IrCu (Pmmn)

This crystal was built from PtCu (Pmmn; itself made from Pt by substitution) by replacing Pt by Ir.

Method
The geometry is from PBEsol (420 eV cutoff) under symmetry constraints. Values from the machine-learned potential PET-OMAD-S follow a separate relaxation.

Computing times, on virtual CPUs of a shared Intel Xeon (Granite Rapids) server
Method | k-points | One run
PBEsol | 14×10×7 | 2 min on 1 CPU
r2SCAN | 14×10×7 | 78 s on 1 CPU
PET-OMAD-S | n/a | under 1 s on 1 CPU
One run is the wall time to compute the 4-atom cell from scratch, at fixed geometry with those k-points, plus any analysis of its bands, orbitals and charges, which differs between methods.

The plasma energy is the unscreened one, from the bands' slopes on the Fermi surface, which was sampled on a fine grid of its own, and not on the k-mesh. It is not the plasmon's energy, which is shifted by transitions between bands. Among metals that have been measured, Drude fits to optical data mostly come within 10% of such values for simple and noble metals. They are up to about 40% lower for transition metals and their compounds, and lower still for strongly correlated ones. The mean over directions is a root mean square. Spin-orbit coupling can matter with Ir: in tests on metals with 5d elements, it lowered the plasma energy by 5% typically and 17% at most. The resistivity is only the part that phonons cause in a perfect, ordered crystal, by the Boltzmann equation with harmonic phonons and no thermal expansion. In tests, half of 39 compounds measured 1.2 to 2 times PBEsol's, in part from their defects. A third measured more, carbides often several times as much, and a few somewhat less. Spin-orbit coupling is left out, and can matter with Ir: in tests with Ta, W, Re, Ir and Pt, leaving it out put the resistivity 4 to 36% low. The mean over directions is the inverse of the mean conductivity, and is near a polycrystal's value.

Properties
Property | PBEsol | PET-OMAD-S
Formation energy (eV/atom) | 0.125 | 0.087
Volume per atom (Å³) | 13.01 | 12.97
Resistivity from phonons at 300 K (mean over directions), in μΩ cm | 17.22 | n/a
Drude plasma energy (mean over directions), in eV | 5.24 | n/a

It has no band gap in PBEsol, and the states at the Fermi level are mainly Ir d.

Stability
At 0 K, PBEsol finds no imaginary vibration in a supercell of 96 atoms. In PBEsol it is unstable against its elements.

Structure
The crystal is orthorhombic (Pmmn). Its primitive cell in POSCAR format:
IrCu
1.0
2.6793 0 0
0 3.7386 0
0 0 5.1956
Cu Ir
2 2
Direct
0 0 0.8895
0.5 0.5 0.1105
0.5 0.5 0.6132
0 0 0.3868